Relaxed structures: Ni3AgCu2Sn2

In Ni3AgCu2Sn2, every Sn atom was replaced by Al, In, Sb or Au. Each began in the structure of Ni3AgCu2Sn2, and the atoms and the lattice relaxed within its symmetry.

Ni3AgCu2Sn2 (R3m), unstable to distortion according to a learned potential, relaxed in PBEsol:
{"group": "R3m", "cell": {"a": 4.255, "c": 21.083}, "sites": [["Ag", "3a", 0, 0, 0.2503], ["Cu", "3a", 0, 0, 0.3783], ["Cu", "3a", 0, 0, 0.6279], ["Ni", "3a", 0, 0, 0.124], ["Ni", "3a", 0, 0, 0.7485], ["Ni", "3a", 0, 0, 0.8695], ["Sn", "3a", 0, 0, 0.0034], ["Sn", "3a", 0, 0, 0.498]]}

Ni3AgCu2Al2 (R3m), unstable to distortion according to a learned potential, relaxed in PBEsol:
{"group": "R3m", "cell": {"a": 4.078, "c": 20.274}, "sites": [["Ag", "3a", 0, 0, 0.2507], ["Al", "3a", 0, 0, 0.0039], ["Al", "3a", 0, 0, 0.4982], ["Cu", "3a", 0, 0, 0.3793], ["Cu", "3a", 0, 0, 0.629], ["Ni", "3a", 0, 0, 0.123], ["Ni", "3a", 0, 0, 0.7487], ["Ni", "3a", 0, 0, 0.8672]]}

Ni3AgCu2In2 (R3m), unstable to distortion according to a learned potential, relaxed in PBEsol:
{"group": "R3m", "cell": {"a": 4.252, "c": 20.948}, "sites": [["Ag", "3a", 0, 0, 0.2503], ["Cu", "3a", 0, 0, 0.3786], ["Cu", "3a", 0, 0, 0.6278], ["In", "3a", 0, 0, 0.002], ["In", "3a", 0, 0, 0.4987], ["Ni", "3a", 0, 0, 0.1234], ["Ni", "3a", 0, 0, 0.7496], ["Ni", "3a", 0, 0, 0.8697]]}

Ni3AgCu2Sb2 (R3m), unstable to distortion according to a learned potential, relaxed in PBEsol:
{"group": "R3m", "cell": {"a": 4.258, "c": 21.55}, "sites": [["Ag", "3a", 0, 0, 0.2504], ["Cu", "3a", 0, 0, 0.3805], ["Cu", "3a", 0, 0, 0.6281], ["Ni", "3a", 0, 0, 0.1252], ["Ni", "3a", 0, 0, 0.7464], ["Ni", "3a", 0, 0, 0.8639], ["Sb", "3a", 0, 0, 0.0067], ["Sb", "3a", 0, 0, 0.4988]]}

Ni3AgCu2Al2 (R3m), held on the lattice of Ni3AgCu2Sn2, relaxed in r2SCAN:
{"group": "R3m", "cell": {"a": 4.274, "c": 21.208}, "sites": [["Ag", "3a", 0, 0, 0.7496], ["Al", "3a", 0, 0, 0.5032], ["Al", "3a", 0, 0, 0.9922], ["Cu", "3a", 0, 0, 0.3697], ["Cu", "3a", 0, 0, 0.6209], ["Ni", "3a", 0, 0, 0.1366], ["Ni", "3a", 0, 0, 0.252], ["Ni", "3a", 0, 0, 0.8759]]}

Ni3AgCu2Al2 (R3m), held on the lattice of Ni3AgCu2Sn2, relaxed in PBEsol:
{"group": "R3m", "cell": {"a": 4.255, "c": 21.083}, "sites": [["Ag", "3a", 0, 0, 0.2504], ["Al", "3a", 0, 0, 0.0064], ["Al", "3a", 0, 0, 0.4975], ["Cu", "3a", 0, 0, 0.3793], ["Cu", "3a", 0, 0, 0.6299], ["Ni", "3a", 0, 0, 0.1238], ["Ni", "3a", 0, 0, 0.7482], ["Ni", "3a", 0, 0, 0.8644]]}
